Cd3Fe3VO8 (C2/m)

The starting structure is that of Mg3Ni3MnO8 (R-3m), with Mn replaced by V, Mg replaced by Cd, and Ni replaced by Fe.

Method
VASP relaxed the atoms and the lattice in PBE+U, with PBE PAW potentials (O, V_pv, Fe_pv, Cd), a 520 eV cutoff, Gaussian smearing of 0.05 eV, U = 3.25 eV on V d, U = 5.3 eV on Fe d and 4×4×4 k-points along the computed cell's own vectors. r2SCAN was run once at that geometry, with no U, from the same starting spins. The spins are collinear and spin–orbit coupling is left out, so no moment has an orbital part. An atom's moment is the part within a sphere round it, so the atoms' moments needn't add up to the cell's. In a test, such moments on V to Ni lay typically 0.2 to 0.4 μB from measured ordered moments. In a test, a search of spin orders like the one below ended with antiparallel spins for three in four known antiferromagnets, and with parallel ones for seven in eight ferromagnets.

Computing times, on virtual CPUs of a shared Intel Xeon server
Method | k-points | Work | Runs | Total CPU time
PBE+U (VASP) | 4×4×4 | 1 cell of 15 atoms, relaxed | 14 | 9.5 h
r2SCAN (VASP) | 4×4×4 | 1 cell of 15 atoms, fixed geometry | 1 | 58 min
A total includes any relaxation, mostly from another method's geometry, and further runs for band edges, spin states, other properties or references, whose cells and meshes can differ.

The PBE+U formation energy is against the pure elements, each relaxed by the same method but with no U on V or Fe. It includes the fitted corrections of Wang et al. (2021) that the Materials Project uses: −0.687 eV for each O, −1.700 eV for each V and −2.256 eV for each Fe. In a test on known compounds, such values lay typically 0.05 eV per atom from measured enthalpies, and over 0.18 in one case of ten. It doesn't show whether the crystal is stable against other compounds.

Structure
The crystal is monoclinic (C2/m). Its 15-atom cell in fractional coordinates:
a, b, c = 6.327, 6.327, 6.396 Å; α, β, γ = 61.87°, 61.87°, 61.85°
O 0.7663 0.7663 0.7431
O 0.2337 0.2337 0.2569
O 0.7777 0.7777 0.1926
O 0.2081 0.7827 0.7844
O 0.7827 0.2081 0.7844
O 0.2223 0.2223 0.8074
O 0.7919 0.2173 0.2156
O 0.2173 0.7919 0.2156
V 0 0 0
Fe 0 0 0.5
Fe 0.5 0 0
Fe 0 0.5 0
Cd 0.5 0.5 0
Cd 0 0.5 0.5
Cd 0.5 0 0.5

Spin moments in μB, in the same order of atoms:
PBE+U: 0.01 0.01 0.06 0.02 0.02 0.06 0.02 0.02 −1.01 −3.74 3.73 3.73 −0.02 0.01 0.01
r2SCAN: 0.02 0.02 0.12 0.02 0.02 0.12 0.02 0.02 −1.32 −3.70 3.73 3.73 −0.02 0.01 0.01

Results
Property | Method and value
Net spin moment of the 15-atom cell | PBE+U gives 3.00 μB, r2SCAN gives 2.82 μB
Formation energy | PBE+U gives −1.597 eV/atom
Volume | PBE+U gives 12.57 Å³ per atom

In PBE+U the state given has antiparallel spins that don't cancel, and a gap at the computed k-points. Its spins started with sizes of 3 μB on V and 5 μB on Fe. The crystal was first relaxed from a start with parallel spins, and two other patterns of signs were then tried at that geometry. The lower lay 100 meV per atom of Fe or V below the first state, so it was relaxed in its turn and is the one given. The first had parallel spins, with a net moment of 13.00 μB for this cell. An order that wasn't tried may lie lower. The relaxation kept the symmetry of the atoms and their starting spins. Any distortions of under 0.02 Å were then averaged out. The crystal started in the space group R-3m and ended in C2/m. That change may belong to this one state at 0 K, and need not be seen in a sample.